Relaxed structures: Ti2Ta2AgCu5

In Ti2Ta2AgCu5, every Ta atom was replaced by Nb, Mo or W. Each began in the structure of Ti2Ta2AgCu5, and the atoms and the lattice relaxed within its symmetry.

Ti2Ta2AgCu5 (P4mm), spin-polarized, unstable to distortion according to a learned potential, relaxed in r2SCAN (VASP):
{"group": "P4mm", "cell": {"a": 3.213, "c": 14.101}, "sites": [["Ag", "1a", 0, 0, 0.3311], ["Cu", "1a", 0, 0, 0.7592], ["Cu", "1a", 0, 0, 0.9519], ["Cu", "1b", 0.5, 0.5, 0.0397], ["Cu", "1b", 0.5, 0.5, 0.2317], ["Cu", "1b", 0.5, 0.5, 0.6722], ["Ta", "1a", 0, 0, 0.5678], ["Ta", "1b", 0.5, 0.5, 0.4546], ["Ti", "1a", 0, 0, 0.1361], ["Ti", "1b", 0.5, 0.5, 0.8557]]}

Ti2Ta2AgCu5 (P4mm), spin-polarized, unstable to distortion according to a learned potential, relaxed in PBEsol (GPAW):
{"group": "P4mm", "cell": {"a": 3.204, "c": 13.942}, "sites": [["Ag", "1a", 0, 0, 0.3312], ["Cu", "1a", 0, 0, 0.7595], ["Cu", "1a", 0, 0, 0.952], ["Cu", "1b", 0.5, 0.5, 0.0404], ["Cu", "1b", 0.5, 0.5, 0.2322], ["Cu", "1b", 0.5, 0.5, 0.6717], ["Ta", "1a", 0, 0, 0.5674], ["Ta", "1b", 0.5, 0.5, 0.4531], ["Ti", "1a", 0, 0, 0.1368], ["Ti", "1b", 0.5, 0.5, 0.8557]]}

Ti2Nb2AgCu5 (P4mm), spin-polarized, unstable to distortion according to a learned potential, relaxed in PBEsol (GPAW):
{"group": "P4mm", "cell": {"a": 3.212, "c": 13.887}, "sites": [["Ag", "1a", 0, 0, 0.332], ["Cu", "1a", 0, 0, 0.7593], ["Cu", "1a", 0, 0, 0.9517], ["Cu", "1b", 0.5, 0.5, 0.0406], ["Cu", "1b", 0.5, 0.5, 0.2324], ["Cu", "1b", 0.5, 0.5, 0.671], ["Nb", "1a", 0, 0, 0.566], ["Nb", "1b", 0.5, 0.5, 0.4546], ["Ti", "1a", 0, 0, 0.1373], ["Ti", "1b", 0.5, 0.5, 0.8551]]}

Ti2Mo2AgCu5 (P4mm), spin-polarized, unstable to distortion according to a learned potential, relaxed in PBEsol (GPAW):
{"group": "P4mm", "cell": {"a": 3.162, "c": 13.807}, "sites": [["Ag", "1a", 0, 0, 0.3368], ["Cu", "1a", 0, 0, 0.7534], ["Cu", "1a", 0, 0, 0.9509], ["Cu", "1b", 0.5, 0.5, 0.0403], ["Cu", "1b", 0.5, 0.5, 0.2364], ["Cu", "1b", 0.5, 0.5, 0.6673], ["Mo", "1a", 0, 0, 0.559], ["Mo", "1b", 0.5, 0.5, 0.4641], ["Ti", "1a", 0, 0, 0.1394], ["Ti", "1b", 0.5, 0.5, 0.8523]]}

Ti2W2AgCu5 (P4mm), spin-polarized, relaxed in PBEsol (GPAW):
{"group": "P4mm", "cell": {"a": 3.177, "c": 13.775}, "sites": [["Ag", "1a", 0, 0, 0.3358], ["Cu", "1a", 0, 0, 0.7541], ["Cu", "1a", 0, 0, 0.951], ["Cu", "1b", 0.5, 0.5, 0.0406], ["Cu", "1b", 0.5, 0.5, 0.2363], ["Cu", "1b", 0.5, 0.5, 0.6677], ["Ti", "1a", 0, 0, 0.1392], ["Ti", "1b", 0.5, 0.5, 0.8528], ["W", "1a", 0, 0, 0.5596], ["W", "1b", 0.5, 0.5, 0.4629]]}
